Relaxed structures: Bi2Se2Te

A second layer was laid on a sheet of Bi2Se2Te, in different stackings. The atoms and the in-plane lattice relaxed, and the threefold axis kept the layers from sliding.

A sheet of Bi2Se2Te, relaxed in r2SCAN+D3(BJ) (VASP):
5
Lattice="4.218 0 0 -2.109 3.6529 0 0 0 20.2622" pbc="T T F"
Se 0 2.435 6.492
Bi 2.109 1.218 8
Te 0 0 10.131
Bi 0 2.435 12.262
Se 2.109 1.218 13.77

A sheet of Bi2Se2Te, relaxed in vdW-DF-cx (SIESTA):
5
Lattice="4.2244 0 0 -2.1122 3.6585 0 0 0 20.2622" pbc="T T F"
Se 0 2.439 6.432
Bi 2.112 1.219 7.992
Te 0 0 10.131
Bi 0 2.439 12.27
Se 2.112 1.219 13.83

A sheet of Bi2Se2Te, two layers, parallel, Se over Se, relaxed in r2SCAN+D3(BJ) (VASP):
10
Lattice="4.2139 0 0 -2.107 3.6494 0 0 0 31.3149" pbc="T T F"
Se 2.107 1.216 6.529
Bi 0 0 8.039
Te 0 2.433 10.172
Bi 2.107 1.216 12.302
Se 0 0 13.815
Se 0 0 17.5
Bi 0 2.433 19.013
Te 2.107 1.216 21.143
Bi 0 0 23.276
Se 0 2.433 24.786

A sheet of Bi2Se2Te, two layers, parallel, Se over Se, relaxed in vdW-DF-cx (SIESTA):
10
Lattice="4.2265 0 0 -2.1133 3.6603 0 0 0 31.3149" pbc="T T F"
Se 2.113 1.22 6.48
Bi 0 0 8.037
Te 0 2.44 10.175
Bi 2.113 1.22 12.31
Se 0 0 13.873
Se 0 0 17.441
Bi 0 2.44 19.005
Te 2.113 1.22 21.14
Bi 0 0 23.277
Se 0 2.44 24.834

A sheet of Bi2Se2Te, two layers, parallel, Se over Te, relaxed in r2SCAN+D3(BJ) (VASP):
10
Lattice="4.226 0 0 -2.113 3.6599 0 0 0 30.6149" pbc="T T F"
Se 2.113 1.22 6.696
Bi 0 0 8.199
Te 0 2.44 10.328
Bi 2.113 1.22 12.45
Se 0 0 13.957
Se 0 2.44 16.658
Bi 2.113 1.22 18.165
Te 0 0 20.287
Bi 0 2.44 22.416
Se 2.113 1.22 23.919

A sheet of Bi2Se2Te, two layers, parallel, Se over Te, relaxed in vdW-DF-cx (SIESTA):
10
Lattice="4.2487 0 0 -2.1244 3.6795 0 0 0 30.6149" pbc="T T F"
Se 2.124 1.226 6.755
Bi 0 0 8.298
Te 0 2.453 10.431
Bi 2.124 1.226 12.553
Se 0 0 14.108
Se 0 2.453 16.507
Bi 2.124 1.226 18.062
Te 0 0 20.184
Bi 0 2.453 22.316
Se 2.124 1.226 23.86

A sheet of Bi2Se2Te, two layers, turned 180°, Se over Se, relaxed in r2SCAN+D3(BJ) (VASP):
10
Lattice="4.215 0 0 -2.1075 3.6503 0 0 0 31.3149" pbc="T T F"
Se 2.107 1.217 6.51
Bi 0 0 8.02
Te 0 2.434 10.154
Bi 2.107 1.217 12.285
Se 0 0 13.797
Se 0 0 17.518
Bi 2.107 1.217 19.03
Te 0 2.434 21.161
Bi 0 0 23.295
Se 2.107 1.217 24.805

A sheet of Bi2Se2Te, two layers, turned 180°, Se over Se, relaxed in vdW-DF-cx (SIESTA):
10
Lattice="4.2281 0 0 -2.1141 3.6617 0 0 0 31.3149" pbc="T T F"
Se 2.114 1.221 6.479
Bi 0 0 8.034
Te 0 2.441 10.168
Bi 2.114 1.221 12.3
Se 0 0 13.863
Se 0 0 17.452
Bi 2.114 1.221 19.015
Te 0 2.441 21.147
Bi 0 0 23.281
Se 2.114 1.221 24.836

A sheet of Bi2Se2Te, two layers, turned 180°, Se over Te, relaxed in r2SCAN+D3(BJ) (VASP):
10
Lattice="4.223 0 0 -2.1115 3.6573 0 0 0 30.6149" pbc="T T F"
Se 2.112 1.219 6.638
Bi 0 0 8.144
Te 0 2.438 10.274
Bi 2.112 1.219 12.4
Se 0 0 13.907
Se 0 2.438 16.711
Bi 0 0 18.217
Te 2.112 1.219 20.34
Bi 0 2.438 22.47
Se 0 0 23.975

A sheet of Bi2Se2Te, two layers, turned 180°, Se over Te, relaxed in vdW-DF-cx (SIESTA):
10
Lattice="4.2412 0 0 -2.1206 3.673 0 0 0 30.6149" pbc="T T F"
Se 2.121 1.224 6.658
Bi 0 0 8.208
Te 0 2.449 10.343
Bi 2.121 1.224 12.472
Se 0 0 14.026
Se 0 2.449 16.592
Bi 0 0 18.147
Te 2.121 1.224 20.27
Bi 0 2.449 22.405
Se 0 0 23.953
